Crystal record: ZnPtP2 (R3m)

This crystal was built from ZnRuP2 (R3m; itself made from InP by substitution) by replacing Ru by Pt.

VASP relaxed the cell in PBEsol, with PBE PAW potentials (P, Zn, Pt), a 450 eV cutoff, Gaussian smearing of 0.1 eV. A copy was also relaxed with the machine-learned potential PET-OMat-S.

Computing times, on virtual CPUs of a shared server
Method | k-points | One run
PBEsol (VASP) | 12×12×12 | 2.5 min on 1 CPU
MS2 (VASP) | 12×12×12 | 3.7 min on 4 CPUs
PET-OMat-S | n/a | under 1 s on 1 CPU
One run is the wall time to compute the 4-atom cell from scratch, at fixed geometry with those k-points, plus any analysis of its bands, orbitals and charges, which differs between methods.

The density of states is a broadened average over interpolated bands, and can be 20% or more from the value at the Fermi level itself. The formation energy's elemental references include orthorhombic P. The Fermi velocity is from interpolated bands, which at times puts it 10 to 20% too low.

Formation energy (eV/atom): PBEsol gives −0.110, PET-OMat-S gives −0.156
Volume per atom (Å³): PBEsol gives 18.97, PET-OMat-S gives 19.73
Bulk modulus (GPa): PET-OMat-S gives 88
Density of states at E_F (states/eV per atom): PBEsol gives 0.44
Mean Fermi velocity (10⁵ m/s): PBEsol gives 6.6

It has no band gap in PBEsol, and the states at the Fermi level are mainly P p and Pt d.

At 0 K, PET-OMat-S finds no imaginary vibration in a supercell of 32 atoms.

The crystal is trigonal (R3m). Its primitive cell in POSCAR format:
ZnPtP2
1.0
-1.9218 3.3286 0
1.9218 3.3286 0
-1.9218 -1.1095 -5.9298
P Zn Pt
2 1 1
Direct
0.8746 0.2509 0.3763
0.3686 0.2628 0.8942
0.5041 0.9918 0.4877
0.0027 0.9945 0.9918